Relaxed structures: VC

Biaxial strain was applied to VC in the (001) plane. Positive strain is tensile. The atoms and the rest of the lattice relaxed, so that the only stress is the imposed one.

VC (Fm-3m), relaxed in SCAN (VASP):
{"group": "Fm-3m", "cell": {"a": 4.144}, "sites": [["C", "4b", 0, 0, 0.5], ["V", "4a", 0, 0, 0]]}

VC (Fm-3m), relaxed in rev-vdW-DF2 (CP2K):
{"group": "Fm-3m", "cell": {"a": 4.145}, "sites": [["C", "4b", 0, 0, 0.5], ["V", "4a", 0, 0, 0]]}

VC (Fm-3m), -2% biaxial strain in the (001) plane, relaxed in r2SCAN (VASP):
{"group": "I4/mmm", "cell": {"a": 2.875, "c": 4.186}, "sites": [["C", "2b", 0, 0, 0.5], ["V", "2a", 0, 0, 0]]}

VC (Fm-3m), -2% biaxial strain in the (001) plane, relaxed in PBEsol (Quantum ESPRESSO):
{"group": "I4/mmm", "cell": {"a": 2.852, "c": 4.149}, "sites": [["C", "2b", 0, 0, 0.5], ["V", "2a", 0, 0, 0]]}

VC (Fm-3m), -2% biaxial strain in the (001) plane, relaxed in LDA (GPAW):
{"group": "I4/mmm", "cell": {"a": 2.834, "c": 4.123}, "sites": [["C", "2b", 0, 0, 0.5], ["V", "2a", 0, 0, 0]]}

VC (Fm-3m), -2% biaxial strain in the (001) plane, relaxed in SCAN (VASP):
{"group": "I4/mmm", "cell": {"a": 2.872, "c": 4.174}, "sites": [["C", "2b", 0, 0, 0.5], ["V", "2a", 0, 0, 0]]}

VC (Fm-3m), -2% biaxial strain in the (001) plane, relaxed in rev-vdW-DF2 (CP2K):
{"group": "I4/mmm", "cell": {"a": 2.872, "c": 4.179}, "sites": [["C", "2b", 0, 0, 0.5], ["V", "2a", 0, 0, 0]]}

VC (Fm-3m), -1% biaxial strain in the (001) plane, relaxed in r2SCAN (VASP):
{"group": "I4/mmm", "cell": {"a": 2.904, "c": 4.167}, "sites": [["C", "2b", 0, 0, 0.5], ["V", "2a", 0, 0, 0]]}

VC (Fm-3m), -1% biaxial strain in the (001) plane, relaxed in PBEsol (Quantum ESPRESSO):
{"group": "I4/mmm", "cell": {"a": 2.881, "c": 4.132}, "sites": [["C", "2b", 0, 0, 0.5], ["V", "2a", 0, 0, 0]]}

VC (Fm-3m), -1% biaxial strain in the (001) plane, relaxed in LDA (GPAW):
{"group": "I4/mmm", "cell": {"a": 2.863, "c": 4.106}, "sites": [["C", "2b", 0, 0, 0.5], ["V", "2a", 0, 0, 0]]}

VC (Fm-3m), -1% biaxial strain in the (001) plane, relaxed in SCAN (VASP):
{"group": "I4/mmm", "cell": {"a": 2.901, "c": 4.159}, "sites": [["C", "2b", 0, 0, 0.5], ["V", "2a", 0, 0, 0]]}

VC (Fm-3m), -1% biaxial strain in the (001) plane, relaxed in rev-vdW-DF2 (CP2K):
{"group": "I4/mmm", "cell": {"a": 2.901, "c": 4.162}, "sites": [["C", "2b", 0, 0, 0.5], ["V", "2a", 0, 0, 0]]}

VC (Fm-3m), +1% biaxial strain in the (001) plane, relaxed in r2SCAN (VASP):
{"group": "I4/mmm", "cell": {"a": 2.963, "c": 4.13}, "sites": [["C", "2b", 0, 0, 0.5], ["V", "2a", 0, 0, 0]]}

VC (Fm-3m), +1% biaxial strain in the (001) plane, relaxed in PBEsol (Quantum ESPRESSO):
{"group": "I4/mmm", "cell": {"a": 2.939, "c": 4.1}, "sites": [["C", "2b", 0, 0, 0.5], ["V", "2a", 0, 0, 0]]}

VC (Fm-3m), +1% biaxial strain in the (001) plane, relaxed in LDA (GPAW):
{"group": "I4/mmm", "cell": {"a": 2.921, "c": 4.074}, "sites": [["C", "2b", 0, 0, 0.5], ["V", "2a", 0, 0, 0]]}

VC (Fm-3m), +1% biaxial strain in the (001) plane, relaxed in SCAN (VASP):
{"group": "I4/mmm", "cell": {"a": 2.96, "c": 4.119}, "sites": [["C", "2b", 0, 0, 0.5], ["V", "2a", 0, 0, 0]]}

VC (Fm-3m), +1% biaxial strain in the (001) plane, relaxed in rev-vdW-DF2 (CP2K):
{"group": "I4/mmm", "cell": {"a": 2.96, "c": 4.128}, "sites": [["C", "2b", 0, 0, 0.5], ["V", "2a", 0, 0, 0]]}

VC (Fm-3m), +2% biaxial strain in the (001) plane, relaxed in r2SCAN (VASP):
{"group": "I4/mmm", "cell": {"a": 2.992, "c": 4.113}, "sites": [["C", "2b", 0, 0, 0.5], ["V", "2a", 0, 0, 0]]}

VC (Fm-3m), +2% biaxial strain in the (001) plane, relaxed in PBEsol (Quantum ESPRESSO):
{"group": "I4/mmm", "cell": {"a": 2.969, "c": 4.084}, "sites": [["C", "2b", 0, 0, 0.5], ["V", "2a", 0, 0, 0]]}

VC (Fm-3m), +2% biaxial strain in the (001) plane, relaxed in LDA (GPAW):
{"group": "I4/mmm", "cell": {"a": 2.95, "c": 4.058}, "sites": [["C", "2b", 0, 0, 0.5], ["V", "2a", 0, 0, 0]]}

VC (Fm-3m), +2% biaxial strain in the (001) plane, relaxed in SCAN (VASP):
{"group": "I4/mmm", "cell": {"a": 2.989, "c": 4.103}, "sites": [["C", "2b", 0, 0, 0.5], ["V", "2a", 0, 0, 0]]}

VC (Fm-3m), +2% biaxial strain in the (001) plane, relaxed in rev-vdW-DF2 (CP2K):
{"group": "I4/mmm", "cell": {"a": 2.989, "c": 4.111}, "sites": [["C", "2b", 0, 0, 0.5], ["V", "2a", 0, 0, 0]]}

VC (Fm-3m), +2% biaxial strain in the (001) plane, other dimensions held, relaxed in r2SCAN (VASP):
{"group": "I4/mmm", "cell": {"a": 2.992, "c": 4.148}, "sites": [["C", "2b", 0, 0, 0.5], ["V", "2a", 0, 0, 0]]}

VC (Fm-3m), +2% biaxial strain in the (001) plane, other dimensions held, relaxed in PBEsol (Quantum ESPRESSO):
{"group": "I4/mmm", "cell": {"a": 2.969, "c": 4.116}, "sites": [["C", "2b", 0, 0, 0.5], ["V", "2a", 0, 0, 0]]}

VC (Fm-3m), +2% biaxial strain in the (001) plane, other dimensions held, relaxed in LDA (GPAW):
{"group": "I4/mmm", "cell": {"a": 2.95, "c": 4.09}, "sites": [["C", "2b", 0, 0, 0.5], ["V", "2a", 0, 0, 0]]}

VC (Fm-3m), +2% biaxial strain in the (001) plane, other dimensions held, relaxed in SCAN (VASP):
{"group": "I4/mmm", "cell": {"a": 2.989, "c": 4.144}, "sites": [["C", "2b", 0, 0, 0.5], ["V", "2a", 0, 0, 0]]}

VC (Fm-3m), +2% biaxial strain in the (001) plane, other dimensions held, relaxed in rev-vdW-DF2 (CP2K):
{"group": "I4/mmm", "cell": {"a": 2.989, "c": 4.145}, "sites": [["C", "2b", 0, 0, 0.5], ["V", "2a", 0, 0, 0]]}
